Relaxed structures: KCNS

In KCNS, one N atom in 8 was replaced by O, Si or P. All runs used one cell of 32 atoms, in which the atoms and the lattice relaxed.

KCNS (Pbcm), relaxed in r2SCAN+rVV10:
{"group": "Pbcm", "cell": {"a": 6.632, "b": 6.618, "c": 7.355}, "sites": [["C", "4d", 0.2315, 0.7108, 0.25], ["K", "4c", 0.1959, 0.25, 0], ["N", "4d", 0.1089, 0.5812, 0.25], ["S", "4d", 0.3995, 0.6099, 0.75]]}

O substituting for N in KCNS (Pbcm), 1 in 8, spin-polarized, relaxed in r2SCAN:
32
Lattice="-6.6743 6.6192 0 6.7518 6.6981 0 -0.0387 -6.6586 -7.5015" pbc="T T T"
K 1.31 -4.948 -7.495
K -1.327 4.987 -7.495
S 2.696 4.094 -5.65
C 1.58 5.282 -5.655
N 0.767 6.139 -5.657
N -0.767 -3.881 -5.605
C 1.541 -1.377 -5.598
N 0.729 -0.52 -5.595
S -2.65 0.728 -5.649
S 4.063 0.768 -5.604
C -1.537 1.917 -5.648
C 5.176 1.957 -5.604
N -0.728 2.778 -5.648
S -4.017 4.055 -5.602
K -1.366 -1.671 -3.758
K 1.349 1.711 -3.757
K -1.28 4.971 -3.738
K 1.397 8.341 -3.726
O -0.553 0.72 -1.875
C -1.723 1.075 -1.875
S -2.595 2.498 -1.875
S 4.059 2.619 -1.875
N 0.753 3.868 -1.875
C -5.162 4.735 -1.875
C 1.561 4.729 -1.875
S -4.018 5.894 -1.875
S 2.688 5.911 -1.875
N -0.691 7.192 -1.875
C -1.502 8.049 -1.875
N 0.75 10.602 -1.875
K -1.28 4.971 -0.013
K 1.397 8.341 -0.024

O substituting for N in KCNS (Pbcm), 1 in 8, spin-polarized, relaxed in PBEsol:
32
Lattice="-6.6307 6.5282 0 6.7054 6.6038 0 -0.0374 -6.566 -7.4898" pbc="T T T"
K 1.308 -4.874 -7.482
K -1.328 4.91 -7.479
C 1.583 5.2 -5.652
N 0.76 6.058 -5.652
N -0.756 -3.822 -5.606
C 1.545 -1.366 -5.583
N 0.723 -0.508 -5.582
S -2.657 0.696 -5.64
S 4.011 0.734 -5.595
C -1.537 1.882 -5.634
C 5.131 1.92 -5.6
N -0.718 2.744 -5.629
S -3.963 3.977 -5.585
S 2.705 4.015 -5.65
K -1.365 -1.656 -3.756
K 1.345 1.692 -3.752
K -1.266 4.905 -3.73
K 1.386 8.223 -3.721
O -0.566 0.703 -1.872
C -1.739 1.061 -1.872
S -2.612 2.483 -1.872
S 4.002 2.602 -1.872
N 0.755 3.816 -1.872
C -5.123 4.677 -1.872
C 1.571 4.681 -1.872
S -3.968 5.829 -1.872
S 2.712 5.859 -1.872
N -0.683 7.088 -1.872
C -1.507 7.945 -1.872
N 0.728 10.454 -1.872
K -1.266 4.905 -0.015
K 1.386 8.223 -0.024

O substituting for N in KCNS (Pbcm), 1 in 8, spin-polarized, relaxed in r2SCAN+rVV10:
32
Lattice="-6.6072 6.5724 0 6.6821 6.6489 0 -0.0374 -6.6107 -7.3397" pbc="T T T"
K 1.289 -4.914 -7.332
N -0.75 -3.847 -5.478
C 1.526 -1.367 -5.478
N 0.711 -0.512 -5.473
S -2.638 0.718 -5.526
S 4.007 0.756 -5.483
C -1.523 1.905 -5.53
C 5.121 1.943 -5.48
N -0.713 2.764 -5.532
S -3.963 4.021 -5.485
S 2.681 4.059 -5.524
C 1.564 5.244 -5.532
N 0.749 6.099 -5.536
K -1.343 -1.648 -3.668
K 1.327 1.697 -3.677
K -1.262 4.938 -3.662
K 1.376 8.284 -3.647
O -0.548 0.687 -1.835
C -1.714 1.06 -1.835
S -2.57 2.49 -1.835
S 4.005 2.61 -1.835
N 0.735 3.828 -1.835
C -5.102 4.698 -1.835
C 1.54 4.692 -1.835
S -3.96 5.859 -1.835
S 2.666 5.875 -1.835
N -0.676 7.137 -1.835
C -1.489 7.995 -1.835
N 0.741 10.515 -1.835
K -1.262 4.938 -0.008
K 1.376 8.284 -0.023
K -1.268 11.574 -0.002

P substituting for N in KCNS (Pbcm), 1 in 8, relaxed in r2SCAN:
32
Lattice="-6.7509 6.7487 0 6.7807 6.7792 0 -0.0149 -6.764 -7.6522" pbc="T T T"
K 1.473 -4.939 -7.548
K -1.402 4.868 -7.503
S 2.7 4.149 -5.879
N -0.74 -4.002 -5.81
N 0.766 -0.572 -5.831
S 4.101 0.745 -5.751
C 5.225 1.923 -5.79
C 1.573 -1.427 -5.734
S -2.665 0.729 -5.727
C -1.541 1.908 -5.688
N -0.725 2.762 -5.668
C 1.588 5.337 -5.744
S -4.066 4.133 -5.599
N 0.78 6.192 -5.647
K -1.417 -1.896 -3.975
K 1.488 1.825 -3.931
K -1.313 5.08 -3.787
K 1.356 8.417 -3.797
P -0.668 0.473 -1.913
C -1.758 1.628 -1.913
S 4.094 2.622 -1.913
S -2.855 2.8 -1.913
N 0.722 4.025 -1.913
C -5.22 4.833 -1.913
C 1.57 4.848 -1.913
S -4.119 6.037 -1.913
S 2.755 5.97 -1.913
N -0.723 7.329 -1.913
C -1.542 8.18 -1.913
N 0.755 10.749 -1.913
K -1.313 5.08 -0.04
K 1.356 8.417 -0.03

P substituting for N in KCNS (Pbcm), 1 in 8, relaxed in PBEsol:
32
Lattice="-6.6839 6.6533 0 6.7236 6.6936 0 -0.0199 -6.6734 -7.6439" pbc="T T T"
K 1.439 -4.867 -7.535
K -1.401 4.795 -7.5
S 2.706 4.07 -5.89
N -0.734 -3.941 -5.802
N 0.759 -0.556 -5.841
C 5.167 1.893 -5.785
C 1.573 -1.415 -5.729
S -2.665 0.695 -5.717
S 4.038 0.715 -5.749
C -1.537 1.873 -5.681
N -0.714 2.732 -5.664
C 1.593 5.259 -5.737
S -3.998 4.05 -5.576
N 0.779 6.117 -5.625
K -1.421 -1.879 -3.966
K 1.459 1.806 -3.931
K -1.29 5.019 -3.782
K 1.361 8.301 -3.785
P -0.65 0.444 -1.911
C -1.74 1.611 -1.911
S 4.017 2.6 -1.911
S -2.833 2.793 -1.911
N 0.726 3.983 -1.911
C -5.178 4.769 -1.911
C 1.588 4.803 -1.911
S 2.79 5.912 -1.911
S -4.082 5.98 -1.911
N -0.703 7.227 -1.911
C -1.538 8.073 -1.911
N 0.736 10.592 -1.911
K -1.29 5.019 -0.04
K 1.361 8.301 -0.037

P substituting for N in KCNS (Pbcm), 1 in 8, relaxed in r2SCAN+rVV10:
32
Lattice="-6.681 6.7011 0 6.7137 6.7345 0 -0.0163 -6.7178 -7.4788" pbc="T T T"
K 1.458 -4.902 -7.377
K -1.376 4.833 -7.33
S 2.682 4.118 -5.758
N -0.727 -3.973 -5.688
N 0.744 -0.558 -5.672
C 5.17 1.907 -5.667
C 1.553 -1.413 -5.586
S -2.652 0.714 -5.592
S 4.045 0.73 -5.626
C -1.527 1.891 -5.551
C 1.57 5.305 -5.633
N -0.711 2.744 -5.531
S -4.015 4.101 -5.461
N 0.76 6.16 -5.546
K -1.392 -1.885 -3.888
K 1.475 1.816 -3.842
K -1.291 5.041 -3.704
K 1.334 8.361 -3.713
P -0.657 0.467 -1.87
C -1.745 1.623 -1.87
S 4.049 2.609 -1.87
S -2.843 2.793 -1.87
N 0.722 3.981 -1.87
C -5.168 4.806 -1.87
C 1.565 4.81 -1.87
S 2.746 5.935 -1.87
S -4.065 6.007 -1.87
N -0.702 7.267 -1.87
C -1.52 8.118 -1.87
N 0.737 10.679 -1.87
K -1.291 5.041 -0.035
K 1.334 8.361 -0.026
